Relaxed structures: LaRhGe3

Films of LaRhGe3 with (100) faces were cut to different thicknesses. Each has the bulk's composition, and bare surfaces. Indices refer to the conventional cell of the ordered crystal (I4mm). The in-plane lattice was held at the bulk's, and all atoms relaxed.

LaRhGe3 (I4mm), relaxed in WC (SIESTA):
{"group": "I4mm", "cell": {"a": 4.432, "c": 10.047}, "sites": [["Ge", "2a", 0, 0, 0.0012], ["Ge", "4b", 0, 0.5, 0.1579], ["La", "2a", 0, 0, 0.4193], ["Rh", "2a", 0, 0, 0.7619]]}

The (100) surface of LaRhGe3 (I4mm), 4.4 Å film, relaxed in WC (SIESTA):
10
Lattice="10.0473 0 0 0 4.4317 0 0 0 15.2008" pbc="T T F"
Ge 6.675 0 6.215
Ge 1.502 0 6.359
Ge 5.161 2.216 6.501
Rh 2.624 2.216 6.718
La 9.139 2.216 6.76
La 4.115 0 8.441
Rh 7.647 0 8.483
Ge 0.137 0 8.699
Ge 6.525 2.216 8.842
Ge 1.652 2.216 8.986

The (100) surface of LaRhGe3 (I4mm), 6.6 Å film, relaxed in WC (SIESTA):
15
Lattice="10.0473 0 0 0 4.4317 0 0 0 17.4017" pbc="T T F"
Ge 1.605 0 6.411
Ge 6.687 0 6.371
Ge 5.118 2.216 6.427
Rh 2.658 2.216 6.63
La 9.166 2.216 6.692
Ge -0.001 0 8.701
La 4.179 0 8.701
Rh 7.612 0 8.701
Ge 1.502 2.216 8.701
Ge 6.518 2.216 8.701
La 9.166 2.216 10.71
Rh 2.658 2.216 10.772
Ge 1.605 0 10.991
Ge 6.687 0 11.03
Ge 5.118 2.216 10.975

The (100) surface of LaRhGe3 (I4mm), 8.8 Å film, relaxed in WC (SIESTA):
20
Lattice="10.0473 0 0 0 4.4317 0 0 0 19.6025" pbc="T T F"
Ge 6.686 0 6.343
Ge 1.599 0 6.381
Ge 5.111 2.216 6.385
Rh 2.67 2.216 6.633
La 9.208 2.216 6.719
Ge 6.551 2.216 8.642
Ge -0.001 0 8.704
La 4.173 0 8.658
Rh 7.623 0 8.686
Ge 1.557 2.216 8.731
Ge 6.581 0 10.871
Rh 2.6 2.216 10.917
Ge 5.023 2.216 10.898
La 9.197 2.216 10.944
Ge 1.527 0 10.96
La 4.184 0 12.884
Rh 7.693 0 12.97
Ge 0.087 0 13.218
Ge 6.622 2.216 13.222
Ge 1.662 2.216 13.259
